Relaxed structures: Hf4PtCd

In Hf4PtCd, every Cd atom was replaced by Mg or Zn. Each began in the structure of Hf4PtCd, and the atoms and the lattice relaxed within its symmetry.

Hf4PtCd (C2/m), relaxed in r2SCAN (VASP):
{"group": "C2/m", "cell": {"a": 11.796, "b": 3.276, "c": 6.53, "beta": 105.55}, "sites": [["Cd", "2c", 0, 0, 0.5], ["Hf", "4i", 0.158, 0.5, 0.8407], ["Hf", "4i", 0.1649, 0.5, 0.325], ["Pt", "2a", 0, 0, 0]]}

Hf4PtMg (C2/m), relaxed in PBEsol (GPAW):
{"group": "C2/m", "cell": {"a": 11.568, "b": 3.291, "c": 6.489, "beta": 105.49}, "sites": [["Hf", "4i", 0.1575, 0.5, 0.8395], ["Hf", "4i", 0.1655, 0.5, 0.327], ["Mg", "2c", 0, 0, 0.5], ["Pt", "2a", 0, 0, 0]]}

Hf4PtMg (C2/m), relaxed in PBE (CP2K):
{"group": "C2/m", "cell": {"a": 11.831, "b": 3.319, "c": 6.554, "beta": 105.25}, "sites": [["Hf", "4i", 0.1574, 0.5, 0.8415], ["Hf", "4i", 0.1661, 0.5, 0.3262], ["Mg", "2c", 0, 0, 0.5], ["Pt", "2a", 0, 0, 0]]}

Hf4PtZn (C2/m), relaxed in r2SCAN (VASP):
{"group": "C2/m", "cell": {"a": 11.49, "b": 3.251, "c": 6.44, "beta": 105.81}, "sites": [["Hf", "4i", 0.1568, 0.5, 0.831], ["Hf", "4i", 0.159, 0.5, 0.3297], ["Pt", "2a", 0, 0, 0], ["Zn", "2c", 0, 0, 0.5]]}

Hf4PtZn (C2/m), relaxed in PBEsol (GPAW):
{"group": "C2/m", "cell": {"a": 11.412, "b": 3.237, "c": 6.413, "beta": 105.91}, "sites": [["Hf", "4i", 0.1569, 0.5, 0.8301], ["Hf", "4i", 0.1587, 0.5, 0.3301], ["Pt", "2a", 0, 0, 0], ["Zn", "2c", 0, 0, 0.5]]}

Hf4PtZn (C2/m), relaxed in PBE (CP2K):
{"group": "C2/m", "cell": {"a": 11.579, "b": 3.274, "c": 6.486, "beta": 105.85}, "sites": [["Hf", "4i", 0.1568, 0.5, 0.8311], ["Hf", "4i", 0.159, 0.5, 0.3293], ["Pt", "2a", 0, 0, 0], ["Zn", "2c", 0, 0, 0.5]]}

Hf4PtZn (C2/m), held on the lattice of Hf4PtCd, relaxed in r2SCAN (VASP):
{"group": "C2/m", "cell": {"a": 11.797, "b": 3.276, "c": 6.529, "beta": 105.55}, "sites": [["Hf", "4i", 0.1564, 0.5, 0.8327], ["Hf", "4i", 0.1597, 0.5, 0.3288], ["Pt", "2a", 0, 0, 0], ["Zn", "2c", 0, 0, 0.5]]}

Hf4PtZn (C2/m), held on the lattice of Hf4PtCd, relaxed in PBEsol (GPAW):
{"group": "C2/m", "cell": {"a": 11.745, "b": 3.254, "c": 6.49, "beta": 105.56}, "sites": [["Hf", "4i", 0.1565, 0.5, 0.8317], ["Hf", "4i", 0.1595, 0.5, 0.3291], ["Pt", "2a", 0, 0, 0], ["Zn", "2c", 0, 0, 0.5]]}

Hf4PtZn (C2/m), held on the lattice of Hf4PtCd, relaxed in PBE (CP2K):
{"group": "C2/m", "cell": {"a": 11.913, "b": 3.29, "c": 6.574, "beta": 105.51}, "sites": [["Hf", "4i", 0.1565, 0.5, 0.8329], ["Hf", "4i", 0.1599, 0.5, 0.3284], ["Pt", "2a", 0, 0, 0], ["Zn", "2c", 0, 0, 0.5]]}
